Relaxed structures: Ti15BiGa8N8

A second Bi atom was put on Ti sites at different distances from the first, in Bi-doped Ti2GaN. All runs used one cell of 32 atoms, in which the atoms and the lattice relaxed.

Ti15BiGa8N8 (P3m1), relaxed in r2SCAN:
{"group": "P3m1", "cell": {"a": 6.043, "c": 13.623}, "sites": [["Bi", "1a", 0, 0, 0.6368], ["Ga", "1a", 0, 0, 0.2474], ["Ga", "1c", "2/3", "1/3", 0.749], ["Ga", "3d", 0.0087, 0.5044, 0.2463], ["Ga", "3d", 0.1911, 0.3822, 0.7672], ["N", "1b", "1/3", "2/3", 0.0042], ["N", "1b", "1/3", "2/3", 0.4942], ["N", "3d", 0.331, 0.1655, 0.0046], ["N", "3d", 0.3489, 0.1744, 0.4818], ["Ti", "1a", 0, 0, 0.9132], ["Ti", "1c", "2/3", "1/3", 0.0904], ["Ti", "1c", "2/3", "1/3", 0.3984], ["Ti", "3d", 0.1658, 0.3317, 0.4084], ["Ti", "3d", 0.1661, 0.3322, 0.0874], ["Ti", "3d", 0.5025, 0.0049, 0.9215], ["Ti", "3d", 0.5046, 0.0092, 0.5717]]}

Ti15BiGa8N8 (P3m1), relaxed in PBEsol:
{"group": "P3m1", "cell": {"a": 6.002, "c": 13.543}, "sites": [["Bi", "1a", 0, 0, 0.6325], ["Ga", "1a", 0, 0, 0.2475], ["Ga", "1c", "2/3", "1/3", 0.7487], ["Ga", "3d", 0.0067, 0.5033, 0.2464], ["Ga", "3d", 0.1894, 0.3788, 0.767], ["N", "1b", "1/3", "2/3", 0.0041], ["N", "1b", "1/3", "2/3", 0.4938], ["N", "3d", 0.331, 0.1655, 0.0044], ["N", "3d", 0.3465, 0.1733, 0.483], ["Ti", "1a", 0, 0, 0.9145], ["Ti", "1c", "2/3", "1/3", 0.0894], ["Ti", "1c", "2/3", "1/3", 0.4], ["Ti", "3d", 0.1662, 0.3324, 0.0871], ["Ti", "3d", 0.1662, 0.3325, 0.4085], ["Ti", "3d", 0.5022, 0.0044, 0.9218], ["Ti", "3d", 0.5037, 0.0074, 0.5717]]}

Ti15BiGa8N8 (P3m1), relaxed in r2SCAN+SOC:
{"group": "P3m1", "cell": {"a": 6.043, "c": 13.631}, "sites": [["Bi", "1a", 0, 0, 0.6382], ["Ga", "1a", 0, 0, 0.2474], ["Ga", "1c", "2/3", "1/3", 0.7492], ["Ga", "3d", 0.0091, 0.5045, 0.2462], ["Ga", "3d", 0.1913, 0.3826, 0.7675], ["N", "1b", "1/3", "2/3", 0.0043], ["N", "1b", "1/3", "2/3", 0.494], ["N", "3d", 0.3311, 0.1656, 0.0047], ["N", "3d", 0.3493, 0.1746, 0.4814], ["Ti", "1a", 0, 0, 0.9135], ["Ti", "1c", "2/3", "1/3", 0.0905], ["Ti", "1c", "2/3", "1/3", 0.3978], ["Ti", "3d", 0.1658, 0.3315, 0.4082], ["Ti", "3d", 0.1661, 0.3322, 0.0874], ["Ti", "3d", 0.5025, 0.005, 0.9216], ["Ti", "3d", 0.5049, 0.0098, 0.5714]]}

Ti7BiGa4N4 (Cm), close pair, relaxed in r2SCAN:
{"group": "Cm", "cell": {"a": 10.399, "b": 6.007, "c": 15.672, "beta": 93.7}, "sites": [["Bi", "2a", 0.0886, 0, 0.3298], ["Bi", "2a", 0.2349, 0.5, 0.3705], ["Ga", "2a", 0.2008, 0.5, 0.1927], ["Ga", "2a", 0.2265, 0, 0.1878], ["Ga", "2a", 0.3439, 0, 0.7655], ["Ga", "2a", 0.3444, 0.5, 0.7654], ["Ga", "4b", 0.0781, 0.2513, 0.7679], ["Ga", "4b", 0.4585, 0.2518, 0.1885], ["N", "2a", 0.0236, 0, 0.9793], ["N", "2a", 0.0242, 0.5, 0.9785], ["N", "2a", 0.4899, 0, 0.5513], ["N", "2a", 0.4917, 0.5, 0.5537], ["N", "4b", 0.2257, 0.2492, 0.5686], ["N", "4b", 0.273, 0.2496, 0.9784], ["Ti", "2a", 0.1582, 0, 0.6353], ["Ti", "2a", 0.1584, 0.5, 0.6353], ["Ti", "2a", 0.1831, 0, 0.9034], ["Ti", "2a", 0.1832, 0.5, 0.9036], ["Ti", "2a", 0.3628, 0.5, 0.0534], ["Ti", "2a", 0.3647, 0, 0.0521], ["Ti", "4b", 0.0753, 0.2514, 0.4905], ["Ti", "4b", 0.1141, 0.2498, 0.053], ["Ti", "4b", 0.4028, 0.2498, 0.6181], ["Ti", "4b", 0.4331, 0.2503, 0.9062]]}

Ti7BiGa4N4 (Cm), close pair, relaxed in PBEsol:
{"group": "Cm", "cell": {"a": 10.307, "b": 5.964, "c": 15.55, "beta": 94.6}, "sites": [["Bi", "2a", 0.1014, 0, 0.3329], ["Bi", "2a", 0.2404, 0.5, 0.3746], ["Ga", "2a", 0.2101, 0.5, 0.1945], ["Ga", "2a", 0.2326, 0, 0.1885], ["Ga", "2a", 0.3401, 0.5, 0.765], ["Ga", "2a", 0.3402, 0, 0.765], ["Ga", "4b", 0.0778, 0.2507, 0.7672], ["Ga", "4b", 0.4664, 0.2522, 0.1905], ["N", "2a", 0.0264, 0, 0.9798], ["N", "2a", 0.0269, 0.5, 0.9791], ["N", "2a", 0.48, 0, 0.5501], ["N", "2a", 0.4825, 0.5, 0.5527], ["N", "4b", 0.2197, 0.2496, 0.565], ["N", "4b", 0.276, 0.2495, 0.979], ["Ti", "2a", 0.1527, 0.5, 0.6326], ["Ti", "2a", 0.153, 0, 0.6324], ["Ti", "2a", 0.1842, 0, 0.9045], ["Ti", "2a", 0.1843, 0.5, 0.9046], ["Ti", "2a", 0.3674, 0.5, 0.0535], ["Ti", "2a", 0.3694, 0, 0.0529], ["Ti", "4b", 0.0639, 0.2513, 0.4888], ["Ti", "4b", 0.1187, 0.25, 0.0534], ["Ti", "4b", 0.3974, 0.2499, 0.6182], ["Ti", "4b", 0.4343, 0.2502, 0.9066]]}

Ti7BiGa4N4 (Cm), close pair, relaxed in r2SCAN+SOC:
{"group": "Cm", "cell": {"a": 10.4, "b": 6.01, "c": 15.674, "beta": 93.64}, "sites": [["Bi", "2a", 0.0851, 0, 0.3301], ["Bi", "2a", 0.2336, 0.5, 0.3706], ["Ga", "2a", 0.2017, 0.5, 0.1919], ["Ga", "2a", 0.225, 0, 0.188], ["Ga", "2a", 0.3443, 0, 0.7655], ["Ga", "2a", 0.3446, 0.5, 0.7655], ["Ga", "4b", 0.0785, 0.2511, 0.7679], ["Ga", "4b", 0.4579, 0.2503, 0.1884], ["N", "2a", 0.0237, 0, 0.9792], ["N", "2a", 0.0241, 0.5, 0.9783], ["N", "2a", 0.4904, 0, 0.5514], ["N", "2a", 0.492, 0.5, 0.5538], ["N", "4b", 0.2264, 0.2492, 0.5684], ["N", "4b", 0.2729, 0.2496, 0.9782], ["Ti", "2a", 0.1588, 0, 0.6353], ["Ti", "2a", 0.1591, 0.5, 0.6353], ["Ti", "2a", 0.1832, 0, 0.9034], ["Ti", "2a", 0.1834, 0.5, 0.9037], ["Ti", "2a", 0.3627, 0.5, 0.0532], ["Ti", "2a", 0.3642, 0, 0.0517], ["Ti", "4b", 0.0759, 0.2512, 0.491], ["Ti", "4b", 0.1139, 0.2498, 0.0529], ["Ti", "4b", 0.4034, 0.2498, 0.6184], ["Ti", "4b", 0.4332, 0.2504, 0.9062]]}

Ti7BiGa4N4 (P-6m2), middle pair, relaxed in r2SCAN:
{"group": "P-6m2", "cell": {"a": 6.16, "c": 13.655}, "sites": [["Bi", "2g", 0, 0, 0.3821], ["Ga", "1a", 0, 0, 0], ["Ga", "1f", "2/3", "1/3", 0.5], ["Ga", "3j", 0.0196, 0.5098, 0], ["Ga", "3k", 0.2037, 0.4075, 0.5], ["N", "2h", "1/3", "2/3", 0.2441], ["N", "6n", 0.3519, 0.1759, 0.2315], ["Ti", "2i", "2/3", "1/3", 0.147], ["Ti", "6n", 0.1656, 0.3311, 0.1608], ["Ti", "6n", 0.505, 0.0099, 0.319]]}

Ti7BiGa4N4 (P-6m2), middle pair, relaxed in PBEsol:
{"group": "P-6m2", "cell": {"a": 6.11, "c": 13.59}, "sites": [["Bi", "2g", 0, 0, 0.3785], ["Ga", "1a", 0, 0, 0], ["Ga", "1f", "2/3", "1/3", 0.5], ["Ga", "3j", 0.016, 0.508, 0], ["Ga", "3k", 0.2022, 0.4045, 0.5], ["N", "2h", "1/3", "2/3", 0.2435], ["N", "6n", 0.3493, 0.1747, 0.2324], ["Ti", "2i", "2/3", "1/3", 0.1486], ["Ti", "6n", 0.1659, 0.3318, 0.1607], ["Ti", "6n", 0.5043, 0.0085, 0.3188]]}

Ti7BiGa4N4 (P-6m2), middle pair, relaxed in r2SCAN+SOC:
{"group": "P-6m2", "cell": {"a": 6.159, "c": 13.672}, "sites": [["Bi", "2g", 0, 0, 0.3824], ["Ga", "1a", 0, 0, 0], ["Ga", "1f", "2/3", "1/3", 0.5], ["Ga", "3j", 0.0205, 0.5103, 0], ["Ga", "3k", 0.2037, 0.4074, 0.5], ["N", "2h", "1/3", "2/3", 0.2439], ["N", "6n", 0.3526, 0.1763, 0.2309], ["Ti", "2i", "2/3", "1/3", 0.1462], ["Ti", "6n", 0.1655, 0.3309, 0.1607], ["Ti", "6n", 0.5053, 0.0105, 0.3186]]}

Ti7BiGa4N4 (P-3m1), far pair, relaxed in r2SCAN:
{"group": "P-3m1", "cell": {"a": 6.087, "c": 13.943}, "sites": [["Bi", "2d", "1/3", "2/3", 0.3532], ["Ga", "2d", "1/3", "2/3", 0.753], ["Ga", "6i", 0.1406, 0.2811, 0.2298], ["N", "1a", 0, 0, 0], ["N", "1b", 0, 0, 0.5], ["N", "3e", 0, 0.5, 0], ["N", "3f", 0, 0.5, 0.5], ["Ti", "2d", "1/3", "2/3", 0.0903], ["Ti", "6i", 0.17, 0.34, 0.9205], ["Ti", "6i", 0.172, 0.3439, 0.5778]]}

Ti7BiGa4N4 (P-3m1), far pair, relaxed in PBEsol:
{"group": "P-3m1", "cell": {"a": 6.04, "c": 13.852}, "sites": [["Bi", "2d", "1/3", "2/3", 0.3588], ["Ga", "2d", "1/3", "2/3", 0.7522], ["Ga", "6i", 0.1423, 0.2846, 0.2306], ["N", "1a", 0, 0, 0], ["N", "1b", 0, 0, 0.5], ["N", "3e", 0, 0.5, 0], ["N", "3f", 0, 0.5, 0.5], ["Ti", "2d", "1/3", "2/3", 0.0878], ["Ti", "6i", 0.1696, 0.3391, 0.9203], ["Ti", "6i", 0.1703, 0.3407, 0.5787]]}

Ti7BiGa4N4 (P-3m1), far pair, relaxed in r2SCAN+SOC:
{"group": "P-3m1", "cell": {"a": 6.086, "c": 13.972}, "sites": [["Bi", "2d", "1/3", "2/3", 0.3511], ["Ga", "2d", "1/3", "2/3", 0.7534], ["Ga", "6i", 0.1402, 0.2804, 0.2293], ["N", "1a", 0, 0, 0], ["N", "1b", 0, 0, 0.5], ["N", "3e", 0, 0.5, 0], ["N", "3f", 0, 0.5, 0.5], ["Ti", "2d", "1/3", "2/3", 0.09], ["Ti", "6i", 0.17, 0.34, 0.9206], ["Ti", "6i", 0.1725, 0.3449, 0.5774]]}
